Relaxed structures: MgZn2S3

In MgZn2S3, every S atom was replaced by Se or Te. Each began in the structure of MgZn2S3, and the atoms and the lattice relaxed within its symmetry.

MgZn2S3 (P31m), relaxed in r2SCAN (our DFT code):
{"group": "P31m", "cell": {"a": 6.716, "c": 6.33}, "sites": [["Mg", "2b", "1/3", "2/3", 0.4986], ["S", "1a", 0, 0, 0.8714], ["S", "2b", "1/3", "2/3", 0.8861], ["S", "3c", 0, 0.6775, 0.3693], ["Zn", "1a", 0, 0, 0.5001], ["Zn", "3c", 0, 0.6702, 0.0003]]}

MgZn2S3 (P31m), relaxed in PBEsol (our DFT code):
{"group": "P31m", "cell": {"a": 6.683, "c": 6.301}, "sites": [["Mg", "2b", "1/3", "2/3", 0.4989], ["S", "1a", 0, 0, 0.8711], ["S", "2b", "1/3", "2/3", 0.8878], ["S", "3c", 0, 0.6789, 0.3683], ["Zn", "1a", 0, 0, 0.5008], ["Zn", "3c", 0, 0.6705, 0]]}

MgZn2S3 (P31m), relaxed in AM05 (VASP):
{"group": "P31m", "cell": {"a": 6.704, "c": 6.314}, "sites": [["Mg", "2b", "1/3", "2/3", 0.4986], ["S", "1a", 0, 0, 0.8711], ["S", "2b", "1/3", "2/3", 0.8876], ["S", "3c", 0, 0.6787, 0.3687], ["Zn", "1a", 0, 0, 0.5002], ["Zn", "3c", 0, 0.6705, 0.0001]]}

MgZn2S3 (P31m), relaxed in OFR2 (VASP):
{"group": "P31m", "cell": {"a": 6.68, "c": 6.305}, "sites": [["Mg", "2b", "1/3", "2/3", 0.4992], ["S", "1a", 0, 0, 0.8714], ["S", "2b", "1/3", "2/3", 0.8858], ["S", "3c", 0, 0.6771, 0.3693], ["Zn", "1a", 0, 0, 0.5002], ["Zn", "3c", 0, 0.6701, 0.0002]]}

MgZn2Se3 (P31m), relaxed in PBEsol (our DFT code):
{"group": "P31m", "cell": {"a": 7.019, "c": 6.638}, "sites": [["Mg", "2b", "1/3", "2/3", 0.4996], ["Se", "1a", 0, 0, 0.8706], ["Se", "2b", "1/3", "2/3", 0.8876], ["Se", "3c", 0, 0.6788, 0.3679], ["Zn", "1a", 0, 0, 0.5008], ["Zn", "3c", 0, 0.6705, 0.0001]]}

MgZn2Se3 (P31m), relaxed in AM05 (VASP):
{"group": "P31m", "cell": {"a": 7.046, "c": 6.656}, "sites": [["Mg", "2b", "1/3", "2/3", 0.4993], ["Se", "1a", 0, 0, 0.8707], ["Se", "2b", "1/3", "2/3", 0.8874], ["Se", "3c", 0, 0.6786, 0.3683], ["Zn", "1a", 0, 0, 0.5003], ["Zn", "3c", 0, 0.6705, 0.0002]]}

MgZn2Se3 (P31m), relaxed in OFR2 (VASP):
{"group": "P31m", "cell": {"a": 7.0, "c": 6.621}, "sites": [["Mg", "2b", "1/3", "2/3", 0.4997], ["Se", "1a", 0, 0, 0.8712], ["Se", "2b", "1/3", "2/3", 0.8857], ["Se", "3c", 0, 0.6773, 0.3687], ["Zn", "1a", 0, 0, 0.5009], ["Zn", "3c", 0, 0.6699, 0.0003]]}

MgZn2Te3 (P31m), relaxed in r2SCAN (our DFT code):
{"group": "P31m", "cell": {"a": 7.616, "c": 7.239}, "sites": [["Mg", "2b", "1/3", "2/3", 0.501], ["Te", "1a", 0, 0, 0.8697], ["Te", "2b", "1/3", "2/3", 0.8874], ["Te", "3c", 0, 0.6791, 0.3671], ["Zn", "1a", 0, 0, 0.501], ["Zn", "3c", 0, 0.6708, 0.0004]]}

MgZn2Te3 (P31m), relaxed in PBEsol (our DFT code):
{"group": "P31m", "cell": {"a": 7.562, "c": 7.192}, "sites": [["Mg", "2b", "1/3", "2/3", 0.5015], ["Te", "1a", 0, 0, 0.8693], ["Te", "2b", "1/3", "2/3", 0.8891], ["Te", "3c", 0, 0.6803, 0.366], ["Zn", "1a", 0, 0, 0.5017], ["Zn", "3c", 0, 0.6712, 0.9999]]}

MgZn2Te3 (P31m), relaxed in OFR2 (VASP):
{"group": "P31m", "cell": {"a": 7.538, "c": 7.177}, "sites": [["Mg", "2b", "1/3", "2/3", 0.5009], ["Te", "1a", 0, 0, 0.8702], ["Te", "2b", "1/3", "2/3", 0.8872], ["Te", "3c", 0, 0.6795, 0.3666], ["Zn", "1a", 0, 0, 0.5031], ["Zn", "3c", 0, 0.6707, 0.0002]]}

MgZn2Se3 (P31m), held on the lattice of MgZn2S3, relaxed in r2SCAN (our DFT code):
{"group": "P31m", "cell": {"a": 6.716, "c": 6.33}, "sites": [["Mg", "2b", "1/3", "2/3", 0.4994], ["Se", "1a", 0, 0, 0.8732], ["Se", "2b", "1/3", "2/3", 0.8848], ["Se", "3c", 0, 0.6767, 0.3693], ["Zn", "1a", 0, 0, 0.5034], ["Zn", "3c", 0, 0.6694, 0.999]]}

MgZn2Se3 (P31m), held on the lattice of MgZn2S3, relaxed in PBEsol (our DFT code):
{"group": "P31m", "cell": {"a": 6.683, "c": 6.301}, "sites": [["Mg", "2b", "1/3", "2/3", 0.4999], ["Se", "1a", 0, 0, 0.8731], ["Se", "2b", "1/3", "2/3", 0.8862], ["Se", "3c", 0, 0.6777, 0.3684], ["Zn", "1a", 0, 0, 0.5042], ["Zn", "3c", 0, 0.6697, 0.9985]]}

MgZn2Se3 (P31m), held on the lattice of MgZn2S3, relaxed in OFR2 (VASP):
{"group": "P31m", "cell": {"a": 6.68, "c": 6.304}, "sites": [["Mg", "2b", "1/3", "2/3", 0.4998], ["Se", "1a", 0, 0, 0.8735], ["Se", "2b", "1/3", "2/3", 0.8845], ["Se", "3c", 0, 0.6766, 0.369], ["Zn", "1a", 0, 0, 0.5044], ["Zn", "3c", 0, 0.6693, 0.9988]]}
